Cubic YScCuAg from first principles

YScCuAg was built from YScAuAg (F-43m) by replacing Au by Cu.

Method
Our DFT code relaxed the cell in r2SCAN, with our DFT code's soft PAW datasets, plane waves to 500 eV, Gaussian smearing of 0.1 eV. A copy was also relaxed with PBEsol (our DFT code).

Computing times, on virtual CPUs of a shared AMD EPYC server
Method | k-points | One run
r2SCAN (our DFT code) | 10×10×10 | 29 s on 1 CPU
PBEsol (our DFT code) | 10×10×10 | 26 s on 1 CPU
rSCAN (GPAW) | 10×10×10 | not given
HSE06 (our DFT code) | 8×8×8 | 44 s on 4 CPUs
One run is the wall time to compute the 4-atom cell from scratch, at fixed geometry with those k-points, plus any analysis of its bands, orbitals and charges, which differs between methods.

The plasma energy is the unscreened one, from the bands' slopes on the Fermi surface, which was sampled on a fine grid of its own, and not on the k-mesh. It is not the plasmon's energy, which is shifted by transitions between bands. Among metals that have been measured, Drude fits to optical data mostly come within 10% of such values for simple and noble metals. They are up to about 40% lower for transition metals and their compounds, and lower still for strongly correlated ones. The product ρλ of resistivity and mean free path follows from the Fermi surface alone, which was sampled on a fine grid of its own, and not on the k-mesh. It assumes one mean free path λ for all electrons, and gives neither ρ nor λ by itself. The smaller it is, the less resistivity a thin film's or wire's surfaces add. As a guide to real films it is rough: among metals that have been measured, fits to resistivity against thickness match it for some, and are larger for most, at times tenfold.

Properties
Property | r2SCAN | PBEsol
Formation energy (eV/atom) | −0.247 | −0.246
Volume per atom (Å³) | 20.51 | 19.88
Drude plasma energy (mean over directions), in eV | 4.85 | 4.66
Resistivity times mean free path, ρλ (mean over directions), in 10⁻¹⁶ Ω m² | 11.9 | 11.8

It has no band gap in r2SCAN, and the states at the Fermi level are mainly Sc d and Y d. It has none in HSE06 either.

Stability
At 0 K, PBEsol finds no imaginary vibration in a supercell of 108 atoms.

Structure
data_YScCuAg
_symmetry_space_group_name_H-M 'F-43m'
_symmetry_Int_Tables_number 216
_cell_length_a 6.897
_cell_length_b 6.897
_cell_length_c 6.897
_cell_angle_alpha 90
_cell_angle_beta 90
_cell_angle_gamma 90
loop_
_atom_site_label
_atom_site_fract_x
_atom_site_fract_y
_atom_site_fract_z
Sc1 0 0 0.5
Y1 0 0 0
Ag1 0.25 0.25 0.25
Cu1 0.25 0.25 0.75